Relaxed structures: Sr7H12Br2

In Sr7H12Br2, one Br atom in 6 (15-fold site) was replaced by S, Cl or I. All runs used one cell of 63 atoms, in which the atoms and the lattice relaxed.

Sr7H12Br2 (P-6), relaxed in r2SCAN+D3(BJ)+SOC:
{"group": "P-6", "cell": {"a": 9.977, "c": 3.98}, "sites": [["Br", "1d", "1/3", "2/3", 0.5], ["Br", "1e", "2/3", "1/3", 0], ["H", "3j", 0.0616, 0.6379, 0], ["H", "3j", 0.2748, 0.1217, 0], ["H", "3k", 0.1058, 0.8922, 0.5], ["H", "3k", 0.4397, 0.0505, 0.5], ["Sr", "1a", 0, 0, 0], ["Sr", "3j", 0.1001, 0.4075, 0], ["Sr", "3k", 0.3929, 0.2833, 0.5]]}

S substituting for Br (15-fold site) in Sr7H12Br2 (P-6), 1 in 6, relaxed in r2SCAN:
{"group": "P-6", "cell": {"a": 10.004, "c": 12.039}, "sites": [["Br", "1d", "1/3", "2/3", 0.5], ["Br", "2g", 0, 0, 0.3346], ["Br", "2h", "1/3", "2/3", 0.1674], ["H", "3j", 0.1124, 0.3886, 0], ["H", "3j", 0.4558, 0.2273, 0], ["H", "3k", 0.0249, 0.7513, 0.5], ["H", "3k", 0.5105, 0.0575, 0.5], ["H", "6l", 0.0221, 0.7463, 0.1682], ["H", "6l", 0.1088, 0.3802, 0.332], ["H", "6l", 0.4557, 0.2272, 0.3352], ["H", "6l", 0.508, 0.058, 0.1658], ["S", "1a", 0, 0, 0], ["Sr", "1f", "2/3", "1/3", 0.5], ["Sr", "2i", "2/3", "1/3", 0.1666], ["Sr", "3j", 0.0572, 0.6126, 0], ["Sr", "3k", 0.2567, 0.0225, 0.5], ["Sr", "6l", 0.057, 0.6102, 0.3328], ["Sr", "6l", 0.248, 0.02, 0.1605]]}

S substituting for Br (15-fold site) in Sr7H12Br2 (P-6), 1 in 6, relaxed in PBEsol:
{"group": "P-6", "cell": {"a": 9.834, "c": 11.917}, "sites": [["Br", "1d", "1/3", "2/3", 0.5], ["Br", "2g", 0, 0, 0.3346], ["Br", "2h", "1/3", "2/3", 0.1674], ["H", "3j", 0.1134, 0.3904, 0], ["H", "3j", 0.4564, 0.2229, 0], ["H", "3k", 0.0236, 0.7503, 0.5], ["H", "3k", 0.5115, 0.0568, 0.5], ["H", "6l", 0.0207, 0.745, 0.1684], ["H", "6l", 0.1101, 0.3814, 0.3319], ["H", "6l", 0.4561, 0.2224, 0.3349], ["H", "6l", 0.5085, 0.0568, 0.1657], ["S", "1a", 0, 0, 0], ["Sr", "1f", "2/3", "1/3", 0.5], ["Sr", "2i", "2/3", "1/3", 0.1665], ["Sr", "3j", 0.0567, 0.6127, 0], ["Sr", "3k", 0.2563, 0.0218, 0.5], ["Sr", "6l", 0.0565, 0.6094, 0.3327], ["Sr", "6l", 0.2478, 0.0193, 0.1605]]}

S substituting for Br (15-fold site) in Sr7H12Br2 (P-6), 1 in 6, relaxed in r2SCAN+D3(BJ)+SOC:
{"group": "P-6", "cell": {"a": 9.932, "c": 11.969}, "sites": [["Br", "1d", "1/3", "2/3", 0.5], ["Br", "2g", 0, 0, 0.3345], ["Br", "2h", "1/3", "2/3", 0.1674], ["H", "3j", 0.1124, 0.3891, 0], ["H", "3j", 0.4557, 0.226, 0], ["H", "3k", 0.0249, 0.7516, 0.5], ["H", "3k", 0.5113, 0.0575, 0.5], ["H", "6l", 0.0221, 0.7466, 0.1682], ["H", "6l", 0.1089, 0.3807, 0.332], ["H", "6l", 0.4554, 0.2259, 0.335], ["H", "6l", 0.5087, 0.0577, 0.1658], ["S", "1a", 0, 0, 0], ["Sr", "1f", "2/3", "1/3", 0.5], ["Sr", "2i", "2/3", "1/3", 0.1666], ["Sr", "3j", 0.0572, 0.6132, 0], ["Sr", "3k", 0.2571, 0.0228, 0.5], ["Sr", "6l", 0.057, 0.6105, 0.3328], ["Sr", "6l", 0.2486, 0.0204, 0.1607]]}

Cl substituting for Br (15-fold site) in Sr7H12Br2 (P-6), 1 in 6, relaxed in r2SCAN:
{"group": "P-6", "cell": {"a": 10.032, "c": 11.985}, "sites": [["Br", "1d", "1/3", "2/3", 0.5], ["Br", "2g", 0, 0, 0.3328], ["Br", "2h", "1/3", "2/3", 0.1664], ["Cl", "1a", 0, 0, 0], ["H", "3j", 0.1073, 0.3829, 0], ["H", "3j", 0.4523, 0.228, 0], ["H", "3k", 0.0288, 0.7568, 0.5], ["H", "3k", 0.5127, 0.0583, 0.5], ["H", "6l", 0.0281, 0.7566, 0.1652], ["H", "6l", 0.106, 0.3823, 0.3323], ["H", "6l", 0.4533, 0.229, 0.3333], ["H", "6l", 0.5112, 0.0585, 0.1664], ["Sr", "1f", "2/3", "1/3", 0.5], ["Sr", "2i", "2/3", "1/3", 0.1671], ["Sr", "3j", 0.0594, 0.6147, 0], ["Sr", "3k", 0.2588, 0.0255, 0.5], ["Sr", "6l", 0.0594, 0.6159, 0.3329], ["Sr", "6l", 0.2558, 0.0253, 0.1644]]}

Cl substituting for Br (15-fold site) in Sr7H12Br2 (P-6), 1 in 6, relaxed in PBEsol:
{"group": "P-6", "cell": {"a": 9.873, "c": 11.853}, "sites": [["Br", "1d", "1/3", "2/3", 0.5], ["Br", "2g", 0, 0, 0.3329], ["Br", "2h", "1/3", "2/3", 0.1665], ["Cl", "1a", 0, 0, 0], ["H", "3j", 0.1084, 0.3845, 0], ["H", "3j", 0.4528, 0.2247, 0], ["H", "3k", 0.0284, 0.7568, 0.5], ["H", "3k", 0.5136, 0.0576, 0.5], ["H", "6l", 0.0278, 0.7562, 0.1653], ["H", "6l", 0.1068, 0.3836, 0.3322], ["H", "6l", 0.4534, 0.2255, 0.3332], ["H", "6l", 0.5118, 0.0576, 0.1664], ["Sr", "1f", "2/3", "1/3", 0.5], ["Sr", "2i", "2/3", "1/3", 0.167], ["Sr", "3j", 0.0595, 0.6143, 0], ["Sr", "3k", 0.2589, 0.0257, 0.5], ["Sr", "6l", 0.0594, 0.6157, 0.3329], ["Sr", "6l", 0.2558, 0.0254, 0.1644]]}

Cl substituting for Br (15-fold site) in Sr7H12Br2 (P-6), 1 in 6, relaxed in r2SCAN+D3(BJ)+SOC:
{"group": "P-6", "cell": {"a": 9.961, "c": 11.915}, "sites": [["Br", "1d", "1/3", "2/3", 0.5], ["Br", "2g", 0, 0, 0.3329], ["Br", "2h", "1/3", "2/3", 0.1665], ["Cl", "1a", 0, 0, 0], ["H", "3j", 0.1076, 0.3834, 0], ["H", "3j", 0.4523, 0.227, 0], ["H", "3k", 0.0288, 0.757, 0.5], ["H", "3k", 0.5134, 0.0582, 0.5], ["H", "6l", 0.0281, 0.7568, 0.1651], ["H", "6l", 0.1062, 0.3828, 0.3322], ["H", "6l", 0.4531, 0.2279, 0.3333], ["H", "6l", 0.5118, 0.0583, 0.1664], ["Sr", "1f", "2/3", "1/3", 0.5], ["Sr", "2i", "2/3", "1/3", 0.1671], ["Sr", "3j", 0.0594, 0.6148, 0], ["Sr", "3k", 0.2592, 0.0259, 0.5], ["Sr", "6l", 0.0594, 0.6162, 0.3329], ["Sr", "6l", 0.2561, 0.0256, 0.1644]]}

Cl substituting for Br (15-fold site) in Sr7H12Br2 (P-6), 1 in 6, relaxed in HSE06:
{"group": "P-6", "cell": {"a": 10.029, "c": 11.991}, "sites": [["Br", "1d", "1/3", "2/3", 0.5], ["Br", "2g", 0, 0, 0.3329], ["Br", "2h", "1/3", "2/3", 0.1664], ["Cl", "1a", 0, 0, 0], ["H", "3j", 0.1075, 0.383, 0], ["H", "3j", 0.4528, 0.2279, 0], ["H", "3k", 0.0282, 0.7566, 0.5], ["H", "3k", 0.5127, 0.0584, 0.5], ["H", "6l", 0.0275, 0.7562, 0.1653], ["H", "6l", 0.1062, 0.3823, 0.3323], ["H", "6l", 0.4538, 0.229, 0.3333], ["H", "6l", 0.5112, 0.0585, 0.1664], ["Sr", "1f", "2/3", "1/3", 0.5], ["Sr", "2i", "2/3", "1/3", 0.1671], ["Sr", "3j", 0.0587, 0.6143, 0], ["Sr", "3k", 0.2586, 0.0249, 0.5], ["Sr", "6l", 0.0587, 0.6156, 0.3329], ["Sr", "6l", 0.2557, 0.0246, 0.1645]]}

I substituting for Br (15-fold site) in Sr7H12Br2 (P-6), 1 in 6, relaxed in r2SCAN:
{"group": "P-6", "cell": {"a": 10.079, "c": 12.061}, "sites": [["Br", "1d", "1/3", "2/3", 0.5], ["Br", "2g", 0, 0, 0.3343], ["Br", "2h", "1/3", "2/3", 0.1672], ["H", "3j", 0.1046, 0.3846, 0], ["H", "3j", 0.4546, 0.2298, 0], ["H", "3k", 0.0289, 0.7569, 0.5], ["H", "3k", 0.5134, 0.0593, 0.5], ["H", "6l", 0.0302, 0.7572, 0.1692], ["H", "6l", 0.1066, 0.3851, 0.3352], ["H", "6l", 0.4529, 0.228, 0.3335], ["H", "6l", 0.5158, 0.0591, 0.1672], ["I", "1a", 0, 0, 0], ["Sr", "1f", "2/3", "1/3", 0.5], ["Sr", "2i", "2/3", "1/3", 0.1659], ["Sr", "3j", 0.0599, 0.6192, 0], ["Sr", "3k", 0.2587, 0.0256, 0.5], ["Sr", "6l", 0.0599, 0.6172, 0.3341], ["Sr", "6l", 0.2636, 0.0258, 0.1704]]}

I substituting for Br (15-fold site) in Sr7H12Br2 (P-6), 1 in 6, relaxed in PBEsol:
{"group": "P-6", "cell": {"a": 9.913, "c": 11.926}, "sites": [["Br", "1d", "1/3", "2/3", 0.5], ["Br", "2g", 0, 0, 0.3341], ["Br", "2h", "1/3", "2/3", 0.1671], ["H", "3j", 0.1051, 0.3854, 0], ["H", "3j", 0.4543, 0.226, 0], ["H", "3k", 0.0285, 0.7569, 0.5], ["H", "3k", 0.5141, 0.0583, 0.5], ["H", "6l", 0.0296, 0.7577, 0.1691], ["H", "6l", 0.1076, 0.3866, 0.3352], ["H", "6l", 0.4535, 0.2249, 0.3336], ["H", "6l", 0.5171, 0.0583, 0.1671], ["I", "1a", 0, 0, 0], ["Sr", "1f", "2/3", "1/3", 0.5], ["Sr", "2i", "2/3", "1/3", 0.1661], ["Sr", "3j", 0.0599, 0.6194, 0], ["Sr", "3k", 0.2587, 0.0257, 0.5], ["Sr", "6l", 0.06, 0.617, 0.3341], ["Sr", "6l", 0.2637, 0.0261, 0.1703]]}

I substituting for Br (15-fold site) in Sr7H12Br2 (P-6), 1 in 6, relaxed in r2SCAN+D3(BJ)+SOC:
{"group": "P-6", "cell": {"a": 10.006, "c": 11.991}, "sites": [["Br", "1d", "1/3", "2/3", 0.5], ["Br", "2g", 0, 0, 0.3342], ["Br", "2h", "1/3", "2/3", 0.1671], ["H", "3j", 0.1046, 0.385, 0], ["H", "3j", 0.4544, 0.2286, 0], ["H", "3k", 0.0288, 0.7571, 0.5], ["H", "3k", 0.5139, 0.0591, 0.5], ["H", "6l", 0.0301, 0.7575, 0.1693], ["H", "6l", 0.1068, 0.3857, 0.3352], ["H", "6l", 0.453, 0.2271, 0.3336], ["H", "6l", 0.5166, 0.059, 0.1672], ["I", "1a", 0, 0, 0], ["Sr", "1f", "2/3", "1/3", 0.5], ["Sr", "2i", "2/3", "1/3", 0.166], ["Sr", "3j", 0.0599, 0.6196, 0], ["Sr", "3k", 0.2591, 0.0259, 0.5], ["Sr", "6l", 0.0599, 0.6174, 0.3341], ["Sr", "6l", 0.2641, 0.0262, 0.1704]]}

I substituting for Br (15-fold site) in Sr7H12Br2 (P-6), 1 in 6, relaxed in HSE06:
{"group": "P-6", "cell": {"a": 10.074, "c": 12.063}, "sites": [["Br", "1d", "1/3", "2/3", 0.5], ["Br", "2g", 0, 0, 0.3342], ["Br", "2h", "1/3", "2/3", 0.1672], ["H", "3j", 0.1048, 0.3844, 0], ["H", "3j", 0.4549, 0.2297, 0], ["H", "3k", 0.0282, 0.7565, 0.5], ["H", "3k", 0.5133, 0.0594, 0.5], ["H", "6l", 0.0295, 0.757, 0.169], ["H", "6l", 0.1068, 0.3851, 0.3351], ["H", "6l", 0.4533, 0.228, 0.3334], ["H", "6l", 0.5157, 0.0592, 0.1672], ["I", "1a", 0, 0, 0], ["Sr", "1f", "2/3", "1/3", 0.5], ["Sr", "2i", "2/3", "1/3", 0.1659], ["Sr", "3j", 0.0592, 0.6189, 0], ["Sr", "3k", 0.2585, 0.0249, 0.5], ["Sr", "6l", 0.0592, 0.6169, 0.334], ["Sr", "6l", 0.2633, 0.0252, 0.1703]]}
